Relaxed structures: Pt7Cu

In Pt7Cu, one Pt atom in 28 (next to 12 Pt) was replaced by Sc, Rh or Re. All runs used one cell of 32 atoms, in which the atoms and the lattice relaxed.

Sc substituting for Pt (next to 12 Pt) in Pt7Cu (Fm-3m), 1 in 28, relaxed in r2SCAN:
{"group": "Pm-3m", "cell": {"a": 7.819}, "sites": [["Cu", "1b", 0.5, 0.5, 0.5], ["Cu", "3d", 0, 0, 0.5], ["Pt", "3c", 0, 0.5, 0.5], ["Pt", "12i", 0, 0.249, 0.249], ["Pt", "12j", 0.2489, 0.2489, 0.5], ["Sc", "1a", 0, 0, 0]]}

Sc substituting for Pt (next to 12 Pt) in Pt7Cu (Fm-3m), 1 in 28, relaxed in PBEsol:
{"group": "Pm-3m", "cell": {"a": 7.774}, "sites": [["Cu", "1b", 0.5, 0.5, 0.5], ["Cu", "3d", 0, 0, 0.5], ["Pt", "3c", 0, 0.5, 0.5], ["Pt", "12i", 0, 0.2491, 0.2491], ["Pt", "12j", 0.249, 0.249, 0.5], ["Sc", "1a", 0, 0, 0]]}

Sc substituting for Pt (next to 12 Pt) in Pt7Cu (Fm-3m), 1 in 28, relaxed in r2SCAN+rVV10:
{"group": "Pm-3m", "cell": {"a": 7.788}, "sites": [["Cu", "1b", 0.5, 0.5, 0.5], ["Cu", "3d", 0, 0, 0.5], ["Pt", "3c", 0, 0.5, 0.5], ["Pt", "12i", 0, 0.249, 0.249], ["Pt", "12j", 0.249, 0.249, 0.5], ["Sc", "1a", 0, 0, 0]]}

Sc substituting for Pt (next to 12 Pt) in Pt7Cu (Fm-3m), 1 in 28, relaxed in HSE06:
{"group": "Pm-3m", "cell": {"a": 7.801}, "sites": [["Cu", "1b", 0.5, 0.5, 0.5], ["Cu", "3d", 0, 0, 0.5], ["Pt", "3c", 0, 0.5, 0.5], ["Pt", "12i", 0, 0.2488, 0.2488], ["Pt", "12j", 0.2487, 0.2487, 0.5], ["Sc", "1a", 0, 0, 0]]}

Sc substituting for Pt (next to 12 Pt) in Pt7Cu (Fm-3m), 1 in 28, relaxed in HSEsol:
{"group": "Pm-3m", "cell": {"a": 7.738}, "sites": [["Cu", "1b", 0.5, 0.5, 0.5], ["Cu", "3d", 0, 0, 0.5], ["Pt", "3c", 0, 0.5, 0.5], ["Pt", "12i", 0, 0.2488, 0.2488], ["Pt", "12j", 0.2487, 0.2487, 0.5], ["Sc", "1a", 0, 0, 0]]}

Rh substituting for Pt (next to 12 Pt) in Pt7Cu (Fm-3m), 1 in 28, relaxed in r2SCAN:
{"group": "Pm-3m", "cell": {"a": 7.796}, "sites": [["Cu", "1b", 0.5, 0.5, 0.5], ["Cu", "3d", 0, 0, 0.5], ["Pt", "3c", 0, 0.5, 0.5], ["Pt", "12i", 0, 0.2484, 0.2484], ["Pt", "12j", 0.2497, 0.2497, 0.5], ["Rh", "1a", 0, 0, 0]]}

Rh substituting for Pt (next to 12 Pt) in Pt7Cu (Fm-3m), 1 in 28, relaxed in PBEsol:
{"group": "Pm-3m", "cell": {"a": 7.753}, "sites": [["Cu", "1b", 0.5, 0.5, 0.5], ["Cu", "3d", 0, 0, 0.5], ["Pt", "3c", 0, 0.5, 0.5], ["Pt", "12i", 0, 0.2485, 0.2485], ["Pt", "12j", 0.2497, 0.2497, 0.5], ["Rh", "1a", 0, 0, 0]]}

Rh substituting for Pt (next to 12 Pt) in Pt7Cu (Fm-3m), 1 in 28, relaxed in r2SCAN+rVV10:
{"group": "Pm-3m", "cell": {"a": 7.765}, "sites": [["Cu", "1b", 0.5, 0.5, 0.5], ["Cu", "3d", 0, 0, 0.5], ["Pt", "3c", 0, 0.5, 0.5], ["Pt", "12i", 0, 0.2484, 0.2484], ["Pt", "12j", 0.2496, 0.2496, 0.5], ["Rh", "1a", 0, 0, 0]]}

Rh substituting for Pt (next to 12 Pt) in Pt7Cu (Fm-3m), 1 in 28, relaxed in HSE06:
{"group": "Pm-3m", "cell": {"a": 7.776}, "sites": [["Cu", "1b", 0.5, 0.5, 0.5], ["Cu", "3d", 0, 0, 0.5], ["Pt", "3c", 0, 0.5, 0.5], ["Pt", "12i", 0, 0.2478, 0.2478], ["Pt", "12j", 0.2495, 0.2495, 0.5], ["Rh", "1a", 0, 0, 0]]}

Rh substituting for Pt (next to 12 Pt) in Pt7Cu (Fm-3m), 1 in 28, relaxed in HSEsol:
{"group": "Pm-3m", "cell": {"a": 7.713}, "sites": [["Cu", "1b", 0.5, 0.5, 0.5], ["Cu", "3d", 0, 0, 0.5], ["Pt", "3c", 0, 0.5, 0.5], ["Pt", "12i", 0, 0.2479, 0.2479], ["Pt", "12j", 0.2495, 0.2495, 0.5], ["Rh", "1a", 0, 0, 0]]}

Re substituting for Pt (next to 12 Pt) in Pt7Cu (Fm-3m), 1 in 28, relaxed in r2SCAN:
{"group": "Pm-3m", "cell": {"a": 7.797}, "sites": [["Cu", "1b", 0.5, 0.5, 0.5], ["Cu", "3d", 0, 0, 0.5], ["Pt", "3c", 0, 0.5, 0.5], ["Pt", "12i", 0, 0.2464, 0.2464], ["Pt", "12j", 0.2493, 0.2493, 0.5], ["Re", "1a", 0, 0, 0]]}

Re substituting for Pt (next to 12 Pt) in Pt7Cu (Fm-3m), 1 in 28, relaxed in PBEsol:
{"group": "Pm-3m", "cell": {"a": 7.755}, "sites": [["Cu", "1b", 0.5, 0.5, 0.5], ["Cu", "3d", 0, 0, 0.5], ["Pt", "3c", 0, 0.5, 0.5], ["Pt", "12i", 0, 0.2467, 0.2467], ["Pt", "12j", 0.2494, 0.2494, 0.5], ["Re", "1a", 0, 0, 0]]}

Re substituting for Pt (next to 12 Pt) in Pt7Cu (Fm-3m), 1 in 28, relaxed in r2SCAN+rVV10:
{"group": "Pm-3m", "cell": {"a": 7.766}, "sites": [["Cu", "1b", 0.5, 0.5, 0.5], ["Cu", "3d", 0, 0, 0.5], ["Pt", "3c", 0, 0.5, 0.5], ["Pt", "12i", 0, 0.2465, 0.2465], ["Pt", "12j", 0.2493, 0.2493, 0.5], ["Re", "1a", 0, 0, 0]]}

Re substituting for Pt (next to 12 Pt) in Pt7Cu (Fm-3m), 1 in 28, relaxed in HSE06:
{"group": "Pm-3m", "cell": {"a": 7.776}, "sites": [["Cu", "1b", 0.5, 0.5, 0.5], ["Cu", "3d", 0, 0, 0.5], ["Pt", "3c", 0, 0.5, 0.5], ["Pt", "12i", 0, 0.2458, 0.2458], ["Pt", "12j", 0.2491, 0.2491, 0.5], ["Re", "1a", 0, 0, 0]]}

Re substituting for Pt (next to 12 Pt) in Pt7Cu (Fm-3m), 1 in 28, relaxed in HSEsol:
{"group": "Pm-3m", "cell": {"a": 7.715}, "sites": [["Cu", "1b", 0.5, 0.5, 0.5], ["Cu", "3d", 0, 0, 0.5], ["Pt", "3c", 0, 0.5, 0.5], ["Pt", "12i", 0, 0.246, 0.246], ["Pt", "12j", 0.2491, 0.2491, 0.5], ["Re", "1a", 0, 0, 0]]}
